Computed properties of Nb3Ni4 (I4/mmm)

This crystal was modelled from Ta3Pt4 (I4/mmm) by replacing Ta by Nb, then replacing Pt by Ni.

Method
Structure relaxed by r2SCAN in the program VASP. Also run on that structure: RPA@r2SCAN (VASP). Relaxed separately: PBEsol (VASP) and the machine-learned potential MACE-MPA-0.

Computing times, on virtual CPUs of a shared Intel Xeon server
Method | k-points | One run
r2SCAN (VASP) | 11×11×11 | 3.9 min on 6 CPUs
PBEsol (VASP) | 11×11×11 | 2.2 min on 2 CPUs
RPA@r2SCAN (VASP) | n/a | 7.1 h on 16 CPUs
MACE-MPA-0 | n/a | under 1 s on 1 CPU
One run is the wall time to compute the 7-atom cell from scratch, at fixed geometry with those k-points, plus any analysis of its bands, orbitals and charges, which differs between methods. The RPA's time for a cell covers about twenty starts of its program, on the primitive cell and several k-meshes, which count as one run.

The properties listed below are for a state with no moment on Ni. The RPA's numerical error is about 5 meV per atom in a crystal with a clear gap and 15 in one without, or at times three times that, so it doesn't resolve smaller differences. Its formation energies count from magnetic elements whose own energies can be 0.1 to 0.2 eV per atom off. The density of states is a broadened average over interpolated bands, and can be 20% or more from the value at the Fermi level itself.

Structure
data_Nb3Ni4
_symmetry_space_group_name_H-M 'I4/mmm'
_symmetry_Int_Tables_number 139
_cell_length_a 3.155
_cell_length_b 3.155
_cell_length_c 19.372
_cell_angle_alpha 90
_cell_angle_beta 90
_cell_angle_gamma 90
loop_
_atom_site_label
_atom_site_fract_x
_atom_site_fract_y
_atom_site_fract_z
Nb1 0 0 0
Nb2 0 0 0.2979
Ni1 0 0 0.1354
Ni2 0 0 0.4325

Properties
Property | Method and value
Formation energy (eV/atom) | r2SCAN gives −0.182, PBEsol gives −0.205, RPA@r2SCAN gives −0.179, MACE-MPA-0 gives −0.179
Volume per atom (Å³) | r2SCAN gives 13.77, PBEsol gives 13.53, MACE-MPA-0 gives 14.06
Bulk modulus (GPa) | MACE-MPA-0 gives 159
Density of states at E_F (states/eV per atom) | r2SCAN gives 0.60, PBEsol gives 0.70

It has no band gap in r2SCAN, and the states at the Fermi level are mainly Ni d and Nb d.

Stability
At 0 K, MACE-MPA-0 finds it unstable, with imaginary vibration in a supercell of 28 atoms (down to 43i cm⁻¹).